Relaxed structures: TaMoS4

In TaMoS4, one Mo atom in 4 was replaced by In, Sb or Bi. All runs used one cell of 24 atoms, in which the atoms and the lattice relaxed.

Bi substituting for Mo in TaMoS4 (P-6m2), 1 in 4, relaxed in PBE+D3(BJ) (VASP):
{"group": "P-6m2", "cell": {"a": 6.654, "c": 11.884}, "sites": [["Bi", "1b", 0, 0, 0.5], ["Mo", "3k", 0.0095, 0.5048, 0.5], ["S", "2g", 0, 0, 0.1309], ["S", "2i", "2/3", "1/3", 0.3756], ["S", "6n", 0.1834, 0.3669, 0.3658], ["S", "6n", 0.5003, 0.0005, 0.1311], ["Ta", "1e", "2/3", "1/3", 0], ["Ta", "3j", 0.1673, 0.3346, 0]]}
